Relaxed structures: MgZn

In MgZn, every Zn atom was replaced by Al, Cu or Ga. Each began in the structure of MgZn, and the atoms and the lattice relaxed within its symmetry.

MgZn (Cmmm), relaxed in r2SCAN (our DFT code):
{"group": "Cmmm", "cell": {"a": 6.493, "b": 7.032, "c": 3.051}, "sites": [["Mg", "4i", 0, 0.2158, 0], ["Zn", "4h", 0.2041, 0.5, 0.5]]}

MgZn (Cmmm), relaxed in PBEsol (our DFT code):
{"group": "Cmmm", "cell": {"a": 6.45, "b": 7.034, "c": 3.053}, "sites": [["Mg", "4i", 0, 0.2162, 0], ["Zn", "4h", 0.2046, 0.5, 0.5]]}

MgZn (Cmmm), relaxed in r2SCAN-L (VASP):
{"group": "Cmmm", "cell": {"a": 6.485, "b": 7.0, "c": 3.039}, "sites": [["Mg", "4i", 0, 0.2139, 0], ["Zn", "4h", 0.203, 0.5, 0.5]]}

MgAl (Pmmm), relaxed in r2SCAN (our DFT code):
{"group": "Pmmm", "cell": {"a": 2.968, "b": 2.972, "c": 4.274}, "sites": [["Al", "1f", 0.5, 0.5, 0], ["Mg", "1c", 0, 0, 0.5]]}

MgAl (started in Pmmm), relaxed in PBEsol (our DFT code):
{"group": "P4/mmm", "cell": {"a": 2.972, "c": 4.279}, "sites": [["Al", "1c", 0.5, 0.5, 0], ["Mg", "1b", 0, 0, 0.5]]}

MgAl (Pmmm), relaxed in r2SCAN-L (VASP):
{"group": "Pmmm", "cell": {"a": 2.946, "b": 2.952, "c": 4.235}, "sites": [["Al", "1f", 0.5, 0.5, 0], ["Mg", "1c", 0, 0, 0.5]]}

MgCu (P4/mmm), relaxed in r2SCAN (our DFT code):
{"group": "P4/mmm", "cell": {"a": 3.101, "c": 3.156}, "sites": [["Cu", "1b", 0, 0, 0.5], ["Mg", "1c", 0.5, 0.5, 0]]}

MgCu (P4/mmm), relaxed in PBEsol (our DFT code):
{"group": "P4/mmm", "cell": {"a": 3.09, "c": 3.149}, "sites": [["Cu", "1b", 0, 0, 0.5], ["Mg", "1c", 0.5, 0.5, 0]]}

MgCu (P4/mmm), relaxed in r2SCAN-L (VASP):
{"group": "P4/mmm", "cell": {"a": 3.1, "c": 3.163}, "sites": [["Cu", "1b", 0, 0, 0.5], ["Mg", "1c", 0.5, 0.5, 0]]}

MgGa (Cmmm), relaxed in r2SCAN (our DFT code):
{"group": "Cmmm", "cell": {"a": 6.276, "b": 7.678, "c": 3.077}, "sites": [["Ga", "4h", 0.2081, 0.5, 0.5], ["Mg", "4i", 0, 0.2151, 0]]}

MgGa (Cmmm), relaxed in PBEsol (our DFT code):
{"group": "Cmmm", "cell": {"a": 6.291, "b": 7.687, "c": 3.066}, "sites": [["Ga", "4h", 0.2095, 0.5, 0.5], ["Mg", "4i", 0, 0.2165, 0]]}

MgGa (Cmmm), relaxed in r2SCAN-L (VASP):
{"group": "Cmmm", "cell": {"a": 6.248, "b": 7.664, "c": 3.07}, "sites": [["Ga", "4h", 0.2104, 0.5, 0.5], ["Mg", "4i", 0, 0.2166, 0]]}

MgAl (Cmmm), held on the lattice of MgZn, relaxed in r2SCAN (our DFT code):
{"group": "Cmmm", "cell": {"a": 6.493, "b": 7.03, "c": 3.052}, "sites": [["Al", "4h", 0.2072, 0.5, 0.5], ["Mg", "4i", 0, 0.213, 0]]}

MgAl (Cmmm), held on the lattice of MgZn, relaxed in PBEsol (our DFT code):
{"group": "Cmmm", "cell": {"a": 6.45, "b": 7.033, "c": 3.053}, "sites": [["Al", "4h", 0.2081, 0.5, 0.5], ["Mg", "4i", 0, 0.2136, 0]]}

MgAl (Cmmm), held on the lattice of MgZn, relaxed in r2SCAN-L (VASP):
{"group": "Cmmm", "cell": {"a": 6.483, "b": 7.003, "c": 3.039}, "sites": [["Al", "4h", 0.2064, 0.5, 0.5], ["Mg", "4i", 0, 0.2118, 0]]}
